Relaxed structures from a DFT study of InAs (F-43m) with Ge on 3.12% of the In sites (5.6×10²⁰ cm⁻³); periodic array of neutral dopants, at the undoped r2SCAN+rVV10 lattice

They can include metastable forms, forms that only their symmetry keeps from distorting, and reference structures, such as a clean host or a free molecule. Many lattices were held, and may come from another functional.

A doped cell (32 As, 1 Ge and 31 In atoms), relaxed in r2SCAN on the undoped crystal's lattice:
64
Lattice="12.1647 0 0 0 12.1647 0 0 0 12.1647" pbc="T T T"
In 6.084 0 0.002
In 9.137 3.022 0.015
In 0 6.082 -0.001
In 6.082 6.082 -0.001
In 3.024 9.137 0.012
As 1.458 1.459 1.455
As 7.599 1.519 1.529
As 4.549 4.549 1.514
As 10.644 4.564 1.521
As 1.523 7.594 1.523
As 7.615 7.616 1.514
As 4.564 10.643 1.52
As 10.708 10.706 1.457
In 9.143 0.009 3.029
In 6.074 3.044 3.044
In 12.154 3.024 3.025
In 3.043 6.071 3.046
In 9.122 6.089 3.042
In 0.012 9.137 3.023
In 6.087 9.122 3.042
In 3.025 12.155 3.023
As 4.548 1.514 4.549
As 10.649 7.616 4.548
As 7.616 10.648 4.549
As 10.646 1.522 4.568
As 1.515 4.545 4.552
As 7.603 4.562 4.561
As 4.561 7.603 4.561
As 1.521 10.644 4.562
In 6.083 -0.001 6.081
In 3.043 3.041 6.079
In 9.121 3.044 6.088
In -0.001 6.081 6.081
In 6.082 6.083 6.082
In 3.043 9.124 6.085
In 9.122 9.121 6.077
In 0.002 12.163 6.083
As 1.521 1.52 7.603
As 7.615 1.516 7.615
As 10.649 4.549 7.615
As 4.562 4.562 7.603
As 1.514 7.619 7.61
As 7.603 7.603 7.604
As 10.643 10.643 7.6
As 4.548 10.65 7.614
In 3.028 0.011 9.142
In 0.01 3.027 9.139
In 6.089 3.043 9.122
In 3.044 6.095 9.116
In 9.122 6.075 9.123
In 6.076 9.124 9.121
In 12.154 9.139 9.139
In 9.139 12.155 9.139
As 4.567 1.523 10.646
As 1.522 4.572 10.637
As 4.55 7.617 10.649
As 10.643 7.6 10.643
As 7.6 10.644 10.643
As 10.706 1.459 10.707
As 7.616 4.547 10.652
As 1.459 10.705 10.706
In 3.023 3.03 12.149
Ge 0.001 0 12.162
In 9.139 9.141 12.153
